Relaxed structures: MgPb2SSe2

Films of MgPb2SSe2 with (010) faces were cut to different thicknesses. Each has the bulk's composition, and bare surfaces. Indices refer to the conventional cell of the ordered crystal (Imm2). The in-plane lattice was held at the bulk's, and all atoms relaxed.

MgPb2SSe2 (Imm2), relaxed in HSE06:
{"group": "Imm2", "cell": {"a": 4.092, "b": 5.952, "c": 12.574}, "sites": [["Mg", "2a", 0, 0, 0.6751], ["Pb", "2a", 0, 0, 0.3347], ["Pb", "2a", 0, 0, 0.9938], ["S", "2b", 0, 0.5, 0.3086], ["Se", "2b", 0, 0.5, 0.0233], ["Se", "2b", 0, 0.5, 0.6646]]}

The (010) surface of MgPb2SSe2 (Imm2), 5.9 Å film, relaxed in HSE06:
12
Lattice="12.5746 0 0 0 4.0914 0 0 0 15.9473" pbc="T T F"
Se 4.262 0 6.085
Pb 1.987 2.046 6.346
Pb 6.389 2.046 6.407
Se 12.252 0 6.779
S 8.748 0 6.978
Mg 10.372 2.046 7.262
Mg 4.085 0 8.685
S 2.461 2.046 8.969
Se 5.965 2.046 9.169
Pb 0.102 0 9.54
Pb 8.275 0 9.601
Se 10.549 2.046 9.862

The (010) surface of MgPb2SSe2 (Imm2), 5.9 Å film, relaxed in PBEsol:
12
Lattice="12.4406 0 0 0 4.0693 0 0 0 15.9473" pbc="T T F"
Se 4.206 0 6.104
Pb 1.986 2.035 6.352
Pb 6.348 2.035 6.459
Se 12.11 0 6.731
S 8.623 0 6.95
Mg 10.27 2.035 7.24
Mg 4.049 0 8.708
S 2.403 2.035 8.998
Se 5.889 2.035 9.216
Pb 0.128 0 9.489
Pb 8.206 0 9.596
Se 10.426 2.035 9.843

The (010) surface of MgPb2SSe2 (Imm2), 5.9 Å film, relaxed in r2SCAN:
12
Lattice="12.6094 0 0 0 4.0914 0 0 0 15.9473" pbc="T T F"
Se 4.273 0 6.086
Pb 1.992 2.046 6.335
Pb 6.409 2.046 6.396
Se 12.286 0 6.783
S 8.771 0 6.981
Mg 10.403 2.046 7.259
Mg 4.098 0 8.688
S 2.466 2.046 8.967
Se 5.981 2.046 9.164
Pb 0.104 0 9.551
Pb 8.297 0 9.612
Se 10.577 2.046 9.862

The (010) surface of MgPb2SSe2 (Imm2), 8.8 Å film, relaxed in HSE06:
18
Lattice="12.5746 0 0 0 4.0914 0 0 0 18.8947" pbc="T T F"
Se 12.294 0 6.421
S 8.708 0 6.541
Pb 6.415 2.046 6.539
Pb 1.983 2.046 6.606
Se 4.242 0 6.751
Mg 10.361 2.046 6.763
Pb 0.043 0 9.447
Mg 4.091 0 9.447
Pb 8.368 0 9.447
S 2.338 2.046 9.447
Se 6.086 2.046 9.447
Se 10.525 2.046 9.447
Se 4.242 0 12.144
Mg 10.361 2.046 12.132
Pb 1.983 2.046 12.288
S 8.708 0 12.354
Pb 6.415 2.046 12.355
Se 12.294 0 12.474

The (010) surface of MgPb2SSe2 (Imm2), 8.8 Å film, relaxed in PBEsol:
18
Lattice="12.4406 0 0 0 4.0693 0 0 0 18.8947" pbc="T T F"
Se 12.153 0 6.431
S 8.588 0 6.553
Pb 1.976 2.035 6.626
Pb 6.376 2.035 6.553
Se 4.188 0 6.762
Mg 10.27 2.035 6.776
Pb 0.057 0 9.447
Mg 4.046 0 9.447
Pb 8.266 0 9.447
S 2.301 2.035 9.447
Se 6.01 2.035 9.447
Se 10.405 2.035 9.447
Se 4.188 0 12.133
Mg 10.27 2.035 12.118
S 8.588 0 12.341
Pb 1.976 2.035 12.269
Pb 6.376 2.035 12.342
Se 12.153 0 12.463

The (010) surface of MgPb2SSe2 (Imm2), 8.8 Å film, relaxed in r2SCAN:
18
Lattice="12.6094 0 0 0 4.0914 0 0 0 18.8947" pbc="T T F"
Se 12.317 0 6.417
S 8.728 0 6.537
Pb 6.439 2.046 6.531
Pb 1.995 2.046 6.599
Se 4.248 0 6.748
Mg 10.4 2.046 6.759
Pb 0.045 0 9.447
Mg 4.105 0 9.447
Pb 8.386 0 9.447
S 2.348 2.046 9.447
Se 6.099 2.046 9.447
Se 10.551 2.046 9.447
Se 4.248 0 12.147
Mg 10.4 2.046 12.135
Pb 1.995 2.046 12.296
S 8.728 0 12.357
Pb 6.439 2.046 12.364
Se 12.317 0 12.478

The (010) surface of MgPb2SSe2 (Imm2), 11.8 Å film, relaxed in HSE06:
24
Lattice="12.5746 0 0 0 4.0914 0 0 0 21.842" pbc="T T F"
Se 4.243 0 6.243
Pb 2.015 2.046 6.341
Pb 6.369 2.046 6.306
Se 12.233 0 6.648
S 8.761 0 6.826
Mg 10.371 2.046 7.116
Mg 4.093 0 8.938
S 2.415 2.046 8.991
Se 6.022 2.046 9.063
Pb 0.099 0 9.438
Pb 8.296 0 9.479
Se 10.53 2.046 9.809
Se 4.243 0 12.033
Pb 2.009 2.046 12.363
Pb 6.386 2.046 12.404
Se 12.31 0 12.779
S 8.702 0 12.851
Mg 10.38 2.046 12.904
Mg 4.084 0 14.726
S 2.474 2.046 15.016
Se 5.946 2.046 15.194
Pb 0.081 0 15.536
Pb 8.303 0 15.501
Se 10.53 2.046 15.599

The (010) surface of MgPb2SSe2 (Imm2), 11.8 Å film, relaxed in PBEsol:
24
Lattice="12.4406 0 0 0 4.0693 0 0 0 21.842" pbc="T T F"
Se 4.191 0 6.375
Pb 2.005 2.035 6.421
Pb 6.339 2.035 6.402
Se 12.094 0 6.652
S 8.636 0 6.841
Mg 10.264 2.035 7.134
Mg 4.053 0 9.069
S 2.354 2.035 9.096
Se 5.965 2.035 9.162
Pb 0.119 0 9.458
Pb 8.214 0 9.536
Se 10.41 2.035 9.838
Se 4.19 0 12.004
Pb 1.994 2.035 12.306
Pb 6.339 2.035 12.384
S 8.574 0 12.746
Se 12.185 0 12.681
Mg 10.273 2.035 12.773
Mg 4.044 0 14.708
S 2.416 2.035 15.001
Se 5.873 2.035 15.19
Pb 0.119 0 15.44
Pb 8.226 0 15.421
Se 10.411 2.035 15.467

The (010) surface of MgPb2SSe2 (Imm2), 11.8 Å film, relaxed in r2SCAN:
24
Lattice="12.6094 0 0 0 4.0914 0 0 0 21.842" pbc="T T F"
Se 4.253 0 6.265
Pb 2.023 2.046 6.337
Pb 6.389 2.046 6.298
Se 12.264 0 6.659
S 8.784 0 6.834
Mg 10.402 2.046 7.123
Mg 4.107 0 8.972
S 2.419 2.046 8.997
Se 6.041 2.046 9.061
Pb 0.108 0 9.454
Pb 8.31 0 9.497
Se 10.557 2.046 9.828
Se 4.252 0 12.014
Pb 2.006 2.046 12.345
Pb 6.413 2.046 12.388
S 8.724 0 12.845
Se 12.346 0 12.781
Mg 10.412 2.046 12.87
Mg 4.097 0 14.719
S 2.48 2.046 15.008
Se 5.959 2.046 15.183
Pb 0.084 0 15.544
Pb 8.328 0 15.505
Se 10.558 2.046 15.577
